Relaxed structures: MoWCoNi2Si4

The Mo and W atoms of MoWCoNi2Si4 were arranged in different patterns on the sites that they share. All patterns used one cell of 18 atoms with 4 of these sites, and the atoms and the lattice relaxed.

MoWCoNi2Si4 (P1), relaxed in r2SCAN:
18
Lattice="-3.6853 5.583 -0.0011 -3.6829 -5.5815 0.0011 1.8414 2.7895 6.0795" pbc="T T T"
Si -5.526 -1.456 0.01
Si -1.842 -1.457 0.01
Mo -3.683 -1.215 2.031
W -3.685 1.203 2.036
W -0.001 1.202 2.036
Ni -5.527 2.764 2.049
Ni -1.843 2.763 2.049
Mo -3.685 4.367 2.03
Si -1.842 -1.419 4.042
Si -1.843 4.164 4.04
Si -5.526 1.426 4.058
Si -1.842 1.425 4.058
Co -3.684 0.012 4.217
Co 0 0.011 4.217
Ni -1.842 -2.779 5.883
Ni -1.843 2.803 5.882
Si -3.685 4.257 6.074
Si 0 4.257 6.074

MoWCoNi2Si4 (P1), relaxed in PBEsol:
18
Lattice="-3.653 5.5894 0.0001 -3.6513 -5.5883 -0.0001 1.8257 2.7942 6.0734" pbc="T T T"
Si -5.478 -1.462 0.021
Si -1.826 -1.462 0.021
Si -5.478 1.473 0.003
Si -1.826 1.472 0.003
Mo -3.651 -1.21 2.027
W -3.653 1.197 2.033
W -0.001 1.197 2.033
Ni -5.479 2.768 2.049
Ni -1.826 2.768 2.049
Mo -3.652 4.379 2.027
Si -1.826 -1.423 4.026
Si -5.478 1.431 4.048
Si -1.826 1.431 4.048
Si -1.827 4.166 4.026
Co -3.652 0.012 4.217
Co 0 0.012 4.217
Ni -1.826 -2.782 5.871
Ni -1.827 2.807 5.871

MoWCoNi2Si4 (P1), relaxed in r2SCAN+rVV10:
18
Lattice="-3.675 5.5719 -0.0016 -3.6725 -5.5702 0.0016 1.8362 2.7834 6.0692" pbc="T T T"
Si -5.511 -1.452 0.01
Si -1.837 -1.453 0.01
Mo -3.673 -1.214 2.027
W -3.674 1.201 2.032
W -0.001 1.2 2.032
Ni -5.511 2.758 2.046
Ni -1.837 2.757 2.046
Mo -3.674 4.357 2.026
Si -1.837 -1.417 4.035
Si -1.838 4.154 4.034
Si -5.511 1.424 4.051
Si -1.837 1.423 4.051
Co -3.674 0.011 4.21
Co 0 0.011 4.21
Ni -1.836 -2.774 5.874
Ni -1.838 2.797 5.873
Si -3.674 4.249 6.063
Si -0.001 4.248 6.063

MoWCoNi2Si4 (C2), C2 order with 100% unlike pairs, relaxed in PBEsol:
{"group": "C2", "cell": {"a": 6.673, "b": 12.147, "c": 6.676, "beta": 113.61}, "sites": [["Co", "4c", 0.248, 0.5961, 0.2519], ["Mo", "4c", 0.1411, 0.9147, 0.8603], ["Ni", "4c", 0.2463, 0.4176, 0.7454], ["Ni", "4c", 0.2484, 0.2322, 0.2499], ["Si", "4c", 0.1244, 0.0811, 0.3697], ["Si", "4c", 0.13, 0.75, 0.369], ["Si", "4c", 0.1307, 0.5813, 0.8754], ["Si", "4c", 0.1325, 0.2498, 0.8687], ["W", "4c", 0.1435, 0.4173, 0.3554]]}

MoWCoNi2Si4 (C2), C2 order with 100% unlike pairs, relaxed in r2SCAN+rVV10:
{"group": "C2", "cell": {"a": 6.671, "b": 12.14, "c": 6.674, "beta": 113.16}, "sites": [["Co", "4c", 0.2476, 0.5957, 0.2524], ["Mo", "4c", 0.1404, 0.9143, 0.8613], ["Ni", "4c", 0.246, 0.4175, 0.7448], ["Ni", "4c", 0.2481, 0.2328, 0.2496], ["Si", "4c", 0.1236, 0.0818, 0.3694], ["Si", "4c", 0.1297, 0.7492, 0.37], ["Si", "4c", 0.1311, 0.582, 0.8762], ["Si", "4c", 0.1321, 0.249, 0.8684], ["W", "4c", 0.1427, 0.4178, 0.3558]]}

MoWCoNi2Si4 (C2), C2 order with 0% unlike pairs, relaxed in r2SCAN:
{"group": "C2", "cell": {"a": 6.686, "b": 12.163, "c": 6.689, "beta": 113.19}, "sites": [["Co", "2a", 0, 0.8489, 0], ["Co", "2b", 0, 0.347, 0.5], ["Mo", "4c", 0.106, 0.6681, 0.8938], ["Ni", "2a", 0, 0.1697, 0], ["Ni", "2a", 0, 0.4839, 0], ["Ni", "2b", 0, 0.6695, 0.5], ["Ni", "2b", 0, 0.9857, 0.5], ["Si", "4c", 0.1183, 0.5011, 0.3808], ["Si", "4c", 0.1194, 0.0016, 0.8812], ["Si", "4c", 0.1216, 0.8342, 0.3772], ["Si", "4c", 0.1233, 0.3338, 0.8778], ["W", "4c", 0.1099, 0.1684, 0.3901]]}

MoWCoNi2Si4 (C2), C2 order with 0% unlike pairs, relaxed in PBEsol:
{"group": "C2", "cell": {"a": 6.675, "b": 12.149, "c": 6.676, "beta": 113.7}, "sites": [["Co", "2a", 0, 0.8492, 0], ["Co", "2b", 0, 0.3474, 0.5], ["Mo", "4c", 0.1053, 0.6681, 0.8943], ["Ni", "2a", 0, 0.1698, 0], ["Ni", "2a", 0, 0.4835, 0], ["Ni", "2b", 0, 0.6695, 0.5], ["Ni", "2b", 0, 0.9851, 0.5], ["Si", "4c", 0.1179, 0.5019, 0.3811], ["Si", "4c", 0.1192, 0.0024, 0.8817], ["Si", "4c", 0.1213, 0.8335, 0.3774], ["Si", "4c", 0.1232, 0.3331, 0.8781], ["W", "4c", 0.1094, 0.1683, 0.3907]]}

MoWCoNi2Si4 (C2), C2 order with 0% unlike pairs, relaxed in r2SCAN+rVV10:
{"group": "C2", "cell": {"a": 6.671, "b": 12.145, "c": 6.673, "beta": 113.21}, "sites": [["Co", "2a", 0, 0.3448, 0], ["Co", "2b", 0, 0.8467, 0.5], ["Mo", "4c", 0.1061, 0.6659, 0.3936], ["Ni", "2a", 0, 0.6673, 0], ["Ni", "2a", 0, 0.9836, 0], ["Ni", "2b", 0, 0.1675, 0.5], ["Ni", "2b", 0, 0.4818, 0.5], ["Si", "4c", 0.1183, 0.499, 0.8808], ["Si", "4c", 0.1194, 0.9994, 0.3812], ["Si", "4c", 0.1215, 0.832, 0.8773], ["Si", "4c", 0.1232, 0.3316, 0.3779], ["W", "4c", 0.1099, 0.1663, 0.89]]}
